Tetragonal TiTa2WN2 from first principles

TiTa2WN2 was built from TiTa2MoN2 (P4mm; itself made from TaMoN by substitution) by replacing Mo by W.

How was it computed?
LDA: plane-wave DFT (VASP), gave the structure
PET-OMAD-S: machine-learned potential, relaxed for itself
LAK: meta-GGA DFT (VASP), at the LDA geometry

Computing times, on virtual CPUs of a shared server
Method | k-points | One run
LDA (VASP) | 12×12×5 | 4 min on 1 CPU
LAK (VASP) | 12×12×5 | 8.2 min on 2 CPUs
PET-OMAD-S | n/a | under 1 s on 1 CPU
One run is the wall time to compute the 6-atom cell from scratch, at fixed geometry with those k-points, plus any analysis of its bands, orbitals and charges, which differs between methods.

The density of states is a broadened average over interpolated bands, and can be 20% or more from the value at the Fermi level itself.

Where are the atoms?
The crystal is tetragonal (P4mm). Its primitive cell in fractional coordinates:
a, b, c = 3.072, 3.072, 7.641 Å; α, β, γ = 90°, 90°, 90°
N 0 0 0.3736
N 0.5 0.5 0.6258
Ti 0 0 0.0937
W 0.5 0.5 0.9068
Ta 0 0 0.6647
Ta 0.5 0.5 0.3355

What is known of its stability?
At 0 K, PET-OMAD-S finds no imaginary vibration in a supercell of 24 atoms.

What does the calculation predict?
Property | Method and value
Formation energy (eV/atom) | LDA gives −1.050, PET-OMAD-S gives −0.920
Volume per atom (Å³) | LDA gives 12.02, PET-OMAD-S gives 12.22
Bulk modulus (GPa) | PET-OMAD-S gives 264
Density of states at E_F (states/eV per atom) | LDA gives 0.40, LAK gives 0.32

It has no band gap in LDA, and the states at the Fermi level are mainly Ta d, Ti d and W d.